Relaxed structures: Ag2Ga

Biaxial strain was applied to Ag2Ga in the (0001) plane. Positive strain is tensile. The atoms and the rest of the lattice relaxed, so that the only stress is the imposed one.

Ag2Ga (P-62m), -0.5% biaxial strain in the (0001) plane, relaxed in PBE (GPAW):
{"group": "P-62m", "cell": {"a": 7.766, "c": 2.959}, "sites": [["Ag", "3f", 0, 0.3046, 0], ["Ag", "3g", 0, 0.6382, 0.5], ["Ga", "1b", 0, 0, 0.5], ["Ga", "2c", "1/3", "2/3", 0]]}

Ag2Ga (P-62m), +0.5% biaxial strain in the (0001) plane, relaxed in PBE (GPAW):
{"group": "P-62m", "cell": {"a": 7.844, "c": 2.937}, "sites": [["Ag", "3f", 0, 0.3054, 0], ["Ag", "3g", 0, 0.639, 0.5], ["Ga", "1b", 0, 0, 0.5], ["Ga", "2c", "1/3", "2/3", 0]]}

Ag2Ga (P-62m), +1% biaxial strain in the (0001) plane, relaxed in PBE (GPAW):
{"group": "P-62m", "cell": {"a": 7.883, "c": 2.926}, "sites": [["Ag", "3f", 0, 0.3058, 0], ["Ag", "3g", 0, 0.6394, 0.5], ["Ga", "1b", 0, 0, 0.5], ["Ga", "2c", "1/3", "2/3", 0]]}

Ag2Ga (P-62m), +1% biaxial strain in the (0001) plane, other dimensions held, relaxed in PBE (GPAW):
{"group": "P-62m", "cell": {"a": 7.883, "c": 2.948}, "sites": [["Ag", "3f", 0, 0.3057, 0], ["Ag", "3g", 0, 0.6393, 0.5], ["Ga", "1b", 0, 0, 0.5], ["Ga", "2c", "1/3", "2/3", 0]]}
